Relaxed structures: MgHg2Zn2Te5

In MgHg2Zn2Te5, every Te atom was replaced by S or Se. Each began in the structure of MgHg2Zn2Te5, and the atoms and the lattice relaxed within its symmetry.

MgHg2Zn2S5 (I-4m2), relaxed in PBEsol:
{"group": "I-4m2", "cell": {"a": 3.953, "c": 28.41}, "sites": [["Hg", "4e", 0, 0, 0.3054], ["Mg", "2b", 0, 0, 0.5], ["S", "2c", 0, 0.5, 0.25], ["S", "4f", 0, 0.5, 0.0503], ["S", "4f", 0, 0.5, 0.6391], ["Zn", "4e", 0, 0, 0.0949]]}

MgHg2Zn2S5 (I-4m2), relaxed in r2SCAN:
{"group": "I-4m2", "cell": {"a": 3.974, "c": 28.658}, "sites": [["Hg", "4e", 0, 0, 0.3057], ["Mg", "2b", 0, 0, 0.5], ["S", "2c", 0, 0.5, 0.25], ["S", "4f", 0, 0.5, 0.0496], ["S", "4f", 0, 0.5, 0.6384], ["Zn", "4e", 0, 0, 0.0944]]}

MgHg2Zn2Se5 (I-4m2), relaxed in HSE06:
{"group": "I-4m2", "cell": {"a": 4.188, "c": 29.91}, "sites": [["Hg", "4e", 0, 0, 0.3046], ["Mg", "2b", 0, 0, 0.5], ["Se", "2c", 0, 0.5, 0.25], ["Se", "4f", 0, 0.5, 0.05], ["Se", "4f", 0, 0.5, 0.6407], ["Zn", "4e", 0, 0, 0.0956]]}

MgHg2Zn2Se5 (I-4m2), relaxed in PBEsol:
{"group": "I-4m2", "cell": {"a": 4.149, "c": 29.729}, "sites": [["Hg", "4e", 0, 0, 0.3048], ["Mg", "2b", 0, 0, 0.5], ["Se", "2c", 0, 0.5, 0.25], ["Se", "4f", 0, 0.5, 0.0507], ["Se", "4f", 0, 0.5, 0.6403], ["Zn", "4e", 0, 0, 0.0957]]}

MgHg2Zn2Se5 (I-4m2), relaxed in r2SCAN:
{"group": "I-4m2", "cell": {"a": 4.169, "c": 29.96}, "sites": [["Hg", "4e", 0, 0, 0.305], ["Mg", "2b", 0, 0, 0.5], ["Se", "2c", 0, 0.5, 0.25], ["Se", "4f", 0, 0.5, 0.0501], ["Se", "4f", 0, 0.5, 0.6397], ["Zn", "4e", 0, 0, 0.0952]]}
